Relaxed structures: ScCoBC

In ScCoBC, every B atom was replaced by Si or Ge. Each began in the structure of ScCoBC, and the atoms and the lattice relaxed within its symmetry.

ScCoBC (Pmc21), relaxed in HSE06:
{"group": "Pmc2_1", "cell": {"a": 3.35, "b": 4.59, "c": 17.087}, "sites": [["B", "2b", 0.5, 0.0545, 0.9333], ["B", "2b", 0.5, 0.1375, 0.5947], ["B", "2b", 0.5, 0.4032, 0.2626], ["C", "2b", 0.5, 0.0822, 0.2645], ["C", "2b", 0.5, 0.3764, 0.9296], ["C", "2b", 0.5, 0.4557, 0.5994], ["Co", "2b", 0.5, 0.2028, 0.0386], ["Co", "2b", 0.5, 0.2532, 0.7051], ["Co", "2b", 0.5, 0.2899, 0.3702], ["Sc", "2a", 0, 0.2085, 0.8316], ["Sc", "2a", 0, 0.2477, 0.1626], ["Sc", "2a", 0, 0.319, 0.4973]]}

ScCoSiC (Pmc21), unstable to distortion according to a learned potential, relaxed in PBEsol:
{"group": "Pmc2_1", "cell": {"a": 3.431, "b": 5.194, "c": 17.837}, "sites": [["C", "2b", 0.5, 0.1608, 0.2543], ["C", "2b", 0.5, 0.3493, 0.6046], ["C", "2b", 0.5, 0.4663, 0.9394], ["Co", "2b", 0.5, 0.1703, 0.7008], ["Co", "2b", 0.5, 0.255, 0.3758], ["Co", "2b", 0.5, 0.3714, 0.0413], ["Sc", "2a", 0, 0.065, 0.8081], ["Sc", "2a", 0, 0.2878, 0.4957], ["Sc", "2a", 0, 0.3627, 0.1647], ["Si", "2b", 0.5, 0.0009, 0.0889], ["Si", "2b", 0.5, 0.1117, 0.9379], ["Si", "2b", 0.5, 0.4963, 0.7783]]}

ScCoSiC (Pmc21), unstable to distortion according to a learned potential, relaxed in r2SCAN+rVV10:
{"group": "Pmc2_1", "cell": {"a": 3.474, "b": 5.178, "c": 17.974}, "sites": [["C", "2b", 0.5, 0.1506, 0.2546], ["C", "2b", 0.5, 0.3585, 0.6035], ["C", "2b", 0.5, 0.4553, 0.9395], ["Co", "2b", 0.5, 0.1798, 0.7013], ["Co", "2b", 0.5, 0.2604, 0.3768], ["Co", "2b", 0.5, 0.3575, 0.0418], ["Sc", "2a", 0, 0.0738, 0.809], ["Sc", "2a", 0, 0.3009, 0.4951], ["Sc", "2a", 0, 0.3533, 0.1632], ["Si", "2b", 0.5, 0.0108, 0.5895], ["Si", "2b", 0.5, 0.1024, 0.9391], ["Si", "2b", 0.5, 0.4926, 0.2764]]}

ScCoSiC (Pmc21), unstable to distortion according to a learned potential, relaxed in HSE06:
{"group": "Pmc2_1", "cell": {"a": 3.451, "b": 5.195, "c": 18.036}, "sites": [["C", "2b", 0.5, 0.1558, 0.254], ["C", "2b", 0.5, 0.3751, 0.6001], ["C", "2b", 0.5, 0.4363, 0.9392], ["Co", "2b", 0.5, 0.1824, 0.704], ["Co", "2b", 0.5, 0.2666, 0.3784], ["Co", "2b", 0.5, 0.3222, 0.0429], ["Sc", "2a", 0, 0.0539, 0.8088], ["Sc", "2a", 0, 0.3329, 0.4936], ["Sc", "2a", 0, 0.357, 0.1602], ["Si", "2b", 0.5, 0.0356, 0.5909], ["Si", "2b", 0.5, 0.0905, 0.9399], ["Si", "2b", 0.5, 0.4925, 0.2779]]}

ScCoGeC (Pmc21), unstable to distortion according to a learned potential, relaxed in PBEsol:
{"group": "Pmc2_1", "cell": {"a": 3.477, "b": 5.302, "c": 18.065}, "sites": [["C", "2b", 0.5, 0.1734, 0.2548], ["C", "2b", 0.5, 0.3333, 0.6121], ["C", "2b", 0.5, 0.4619, 0.4464], ["Co", "2b", 0.5, 0.1441, 0.6971], ["Co", "2b", 0.5, 0.2333, 0.3728], ["Co", "2b", 0.5, 0.436, 0.0413], ["Ge", "2b", 0.5, 0.0463, 0.0862], ["Ge", "2b", 0.5, 0.1672, 0.9289], ["Ge", "2b", 0.5, 0.4678, 0.7843], ["Sc", "2a", 0, 0.0499, 0.8032], ["Sc", "2a", 0, 0.2256, 0.4932], ["Sc", "2a", 0, 0.3813, 0.1694]]}

ScCoGeC (Pmc21), unstable to distortion according to a learned potential, relaxed in r2SCAN+rVV10:
{"group": "Pmc2_1", "cell": {"a": 3.526, "b": 5.275, "c": 18.181}, "sites": [["C", "2b", 0.5, 0.1675, 0.2554], ["C", "2b", 0.5, 0.3357, 0.6118], ["C", "2b", 0.5, 0.4635, 0.4471], ["Co", "2b", 0.5, 0.1478, 0.6969], ["Co", "2b", 0.5, 0.2347, 0.3733], ["Co", "2b", 0.5, 0.4337, 0.0412], ["Ge", "2b", 0.5, 0.0437, 0.0867], ["Ge", "2b", 0.5, 0.166, 0.929], ["Ge", "2b", 0.5, 0.4742, 0.7826], ["Sc", "2a", 0, 0.0557, 0.8039], ["Sc", "2a", 0, 0.2252, 0.4933], ["Sc", "2a", 0, 0.377, 0.1684]]}

ScCoGeC (Pmc21), unstable to distortion according to a learned potential, relaxed in HSE06:
{"group": "Pmc2_1", "cell": {"a": 3.523, "b": 5.275, "c": 18.203}, "sites": [["C", "2b", 0.5, 0.1664, 0.2544], ["C", "2b", 0.5, 0.3373, 0.6107], ["C", "2b", 0.5, 0.4654, 0.4476], ["Co", "2b", 0.5, 0.1558, 0.697], ["Co", "2b", 0.5, 0.2346, 0.3746], ["Co", "2b", 0.5, 0.4281, 0.0402], ["Ge", "2b", 0.5, 0.0406, 0.0883], ["Ge", "2b", 0.5, 0.1654, 0.9288], ["Ge", "2b", 0.5, 0.4787, 0.7843], ["Sc", "2a", 0, 0.0502, 0.8017], ["Sc", "2a", 0, 0.2319, 0.4936], ["Sc", "2a", 0, 0.3786, 0.1685]]}
